Relaxed structures: Ba2PbSnO6

A uniaxial stress strained Ba2PbSnO6 along [110]. Positive strain is tensile. Indices refer to the conventional cell of the ordered crystal (P4/mmm). On the cubic axes of the simpler crystal in which Pb and Sn aren't told apart, [110] is of the type <100>. The atoms and the rest of the lattice relaxed, so that the only stress is the imposed one.

Ba2PbSnO6 (P4/mmm), -1% uniaxial strain along [110], relaxed in r2SCAN (VASP):
{"group": "Cmmm", "cell": {"a": 8.348, "b": 8.452, "c": 4.224}, "sites": [["Ba", "4e", 0.25, 0.25, 0], ["O", "2a", 0, 0, 0], ["O", "2b", 0, 0.5, 0], ["O", "4h", 0.244, 0.5, 0.5], ["O", "4j", 0, 0.2566, 0.5], ["Pb", "2d", 0, 0, 0.5], ["Sn", "2c", 0, 0.5, 0.5]]}

Ba2PbSnO6 (P4/mmm), -1% uniaxial strain along [110], relaxed in PBEsol (VASP):
{"group": "Cmmm", "cell": {"a": 8.323, "b": 8.426, "c": 4.213}, "sites": [["Ba", "4e", 0.25, 0.25, 0], ["O", "2a", 0, 0, 0], ["O", "2b", 0, 0.5, 0], ["O", "4h", 0.2442, 0.5, 0.5], ["O", "4j", 0, 0.2562, 0.5], ["Pb", "2d", 0, 0, 0.5], ["Sn", "2c", 0, 0.5, 0.5]]}

Ba2PbSnO6 (P4/mmm), -0.5% uniaxial strain along [110], relaxed in r2SCAN (VASP):
{"group": "Cmmm", "cell": {"a": 8.39, "b": 8.442, "c": 4.22}, "sites": [["Ba", "4e", 0.25, 0.25, 0], ["O", "2a", 0, 0, 0], ["O", "2b", 0, 0.5, 0], ["O", "4h", 0.2439, 0.5, 0.5], ["O", "4j", 0, 0.2564, 0.5], ["Pb", "2d", 0, 0, 0.5], ["Sn", "2c", 0, 0.5, 0.5]]}

Ba2PbSnO6 (P4/mmm), -0.5% uniaxial strain along [110], relaxed in PBEsol (VASP):
{"group": "Cmmm", "cell": {"a": 8.366, "b": 8.417, "c": 4.208}, "sites": [["Ba", "4e", 0.25, 0.25, 0], ["O", "2a", 0, 0, 0], ["O", "2b", 0, 0.5, 0], ["O", "4h", 0.2441, 0.5, 0.5], ["O", "4j", 0, 0.2561, 0.5], ["Pb", "2d", 0, 0, 0.5], ["Sn", "2c", 0, 0.5, 0.5]]}

Ba2PbSnO6 (P4/mmm), +0.5% uniaxial strain along [110], relaxed in r2SCAN (VASP):
{"group": "Cmmm", "cell": {"a": 8.423, "b": 8.475, "c": 4.21}, "sites": [["Ba", "4e", 0.25, 0.25, 0], ["O", "2a", 0, 0, 0], ["O", "2b", 0, 0.5, 0], ["O", "4h", 0.2438, 0, 0.5], ["O", "4j", 0, 0.2435, 0.5], ["Pb", "2c", 0, 0.5, 0.5], ["Sn", "2d", 0, 0, 0.5]]}

Ba2PbSnO6 (P4/mmm), +0.5% uniaxial strain along [110], relaxed in PBEsol (VASP):
{"group": "Cmmm", "cell": {"a": 8.399, "b": 8.45, "c": 4.199}, "sites": [["Ba", "4e", 0.25, 0.25, 0], ["O", "2a", 0, 0, 0], ["O", "2b", 0, 0.5, 0], ["O", "4h", 0.244, 0, 0.5], ["O", "4j", 0, 0.2438, 0.5], ["Pb", "2c", 0, 0.5, 0.5], ["Sn", "2d", 0, 0, 0.5]]}

Ba2PbSnO6 (P4/mmm), +1% uniaxial strain along [110], relaxed in r2SCAN (VASP):
{"group": "Cmmm", "cell": {"a": 8.414, "b": 8.517, "c": 4.206}, "sites": [["Ba", "4e", 0.25, 0.25, 0], ["O", "2a", 0, 0, 0], ["O", "2b", 0, 0.5, 0], ["O", "4h", 0.2439, 0, 0.5], ["O", "4j", 0, 0.2433, 0.5], ["Pb", "2c", 0, 0.5, 0.5], ["Sn", "2d", 0, 0, 0.5]]}

Ba2PbSnO6 (P4/mmm), +1% uniaxial strain along [110], relaxed in PBEsol (VASP):
{"group": "Cmmm", "cell": {"a": 8.39, "b": 8.492, "c": 4.195}, "sites": [["Ba", "4e", 0.25, 0.25, 0], ["O", "2a", 0, 0, 0], ["O", "2b", 0, 0.5, 0], ["O", "4h", 0.2441, 0, 0.5], ["O", "4j", 0, 0.2436, 0.5], ["Pb", "2c", 0, 0.5, 0.5], ["Sn", "2d", 0, 0, 0.5]]}

Ba2PbSnO6 (P4/mmm), +1% uniaxial strain along [110], other dimensions held, relaxed in r2SCAN (VASP):
{"group": "Cmmm", "cell": {"a": 8.433, "b": 8.517, "c": 4.215}, "sites": [["Ba", "4e", 0.25, 0.25, 0], ["O", "2a", 0, 0, 0], ["O", "2b", 0, 0.5, 0], ["O", "4h", 0.2438, 0, 0.5], ["O", "4j", 0, 0.2433, 0.5], ["Pb", "2c", 0, 0.5, 0.5], ["Sn", "2d", 0, 0, 0.5]]}

Ba2PbSnO6 (P4/mmm), +1% uniaxial strain along [110], other dimensions held, relaxed in PBEsol (VASP):
{"group": "Cmmm", "cell": {"a": 8.408, "b": 8.492, "c": 4.203}, "sites": [["Ba", "4e", 0.25, 0.25, 0], ["O", "2a", 0, 0, 0], ["O", "2b", 0, 0.5, 0], ["O", "4h", 0.244, 0, 0.5], ["O", "4j", 0, 0.2437, 0.5], ["Pb", "2c", 0, 0.5, 0.5], ["Sn", "2d", 0, 0, 0.5]]}
